MgZn4S2O3 (Cm)

This crystal was modelled from MgZn4O5 (Imm2; itself made from ZnO by substitution) by replacing 40% of the O by S in an ordered pattern.

How was it computed?
The geometry is from r2SCAN (500 eV cutoff) under symmetry constraints. Single-point runs followed with the hybrid HSE03. Values from PBEsol follow a separate relaxation.

Computing times, on virtual CPUs of a shared Intel Xeon (Granite Rapids) server
Method | k-points | One run
r2SCAN | 8×8×8 | 2.5 min on 6 CPUs
PBEsol | 8×8×8 | 4 min on 2 CPUs
HSE03 | 4×4×4 | 12 min on 1 CPU
One run is the wall time to compute the 10-atom cell from scratch, at fixed geometry with those k-points, plus any analysis of its bands, orbitals and charges, which differs between methods.

The formation energy's elemental references include the S8 molecule.

Where are the atoms?
data_MgZn4S2O3
_symmetry_space_group_name_H-M 'Cm'
_symmetry_Int_Tables_number 8
_cell_length_a 17.982
_cell_length_b 3.487
_cell_length_c 4.823
_cell_angle_alpha 90
_cell_angle_beta 105.47
_cell_angle_gamma 90
loop_
_atom_site_label
_atom_site_fract_x
_atom_site_fract_y
_atom_site_fract_z
O1 0.2006 0 0.9365
S1 0.5941 0 0.3405
O2 0.9969 0 0.7534
O3 0.4034 0 0.159
S2 0.8081 0 0.5561
Mg1 0.4821 0 0.539
Zn1 0.7003 0 0.7226
Zn2 0.1008 0 0.0429
Zn3 0.9146 0 0.9613
Zn4 0.2991 0 0.2387

What is known of its stability?
At 0 K, r2SCAN finds no imaginary vibration at the zone centre. Its r2SCAN energy of mixing from MgZn4O5 and MgZn4S5 in the Imm2 structure is +57 meV/atom.

What does the calculation predict?
Property | Method and value
Band gap (eV) | r2SCAN gives 1.36, HSE03 gives 1.92, PBEsol gives 0.80
Formation energy (eV/atom) | r2SCAN gives −1.514, PBEsol gives −1.350
Volume per atom (Å³) | r2SCAN gives 14.57, PBEsol gives 14.46
Mean static permittivity | r2SCAN gives 9.1
Bulk modulus (GPa) | PBEsol gives 105

In r2SCAN the gap is nearly direct; the valence edge is mainly S p.